Crystal record: InZnSb (R3m)

InZnSb was derived from InSnSb (Cm) by replacing Sn by Zn.

Method
Our DFT code relaxed the cell in PBEsol, with our DFT code's soft PAW datasets, plane waves to 420 eV, Gaussian smearing of 0.1 eV. That geometry also served for r2SCAN (VASP).

Computing times, on virtual CPUs of a shared AMD EPYC server
Method | k-points | One run
PBEsol (our DFT code) | 9×9×5 | 88 s on 1 CPU
TM (VASP) | 9×9×5 | not given
r2SCAN (VASP) | 9×9×5 | not given
HSE06 (our DFT code) | 9×9×5 | 3.7 min on 8 CPUs
One run is the wall time to compute the 6-atom cell from scratch, at fixed geometry with those k-points, plus any analysis of its bands, orbitals and charges, which differs between methods.

An atom moved by 1.1 Å as the cell relaxed, so its bonds may not be those that it was built with. The cell's proportions changed by 67% as it relaxed. To within 0.02 Å, the relaxed crystal has the higher symmetry F-43m. In a test of crystals so near a higher symmetry, about one in twenty had stopped over 1 meV per atom short of its minimum. Spin-orbit coupling is left out of the properties listed below, though the crystal holds Sb.

Structure
The crystal is trigonal (R3m). Its 6-atom cell in POSCAR format:
InZnSb
1.0
4.0291 -2.3556 -0.6425
4.0291 2.3556 -0.6425
-4.1606 0 8.454
In Zn Sb
2 2 2
Direct
0.1251 0.1251 0.0042
0.1251 0.1251 0.5042
0.3749 0.3749 0.3789
0.3749 0.3749 0.8789
0.6247 0.6247 0.7536
0.6247 0.6247 0.2536

Stability
In PBEsol it is unstable against its elements.

Properties
Band gap (eV): PBEsol gives 0.00, r2SCAN gives 0.10
Formation energy (eV/atom): PBEsol gives 0.070
Volume per atom (Å³): PBEsol gives 24.65

It has no band gap in PBEsol. The machine-learned potential PET-MAD-S 1.6 has no result, as it relaxes the crystal to another structure.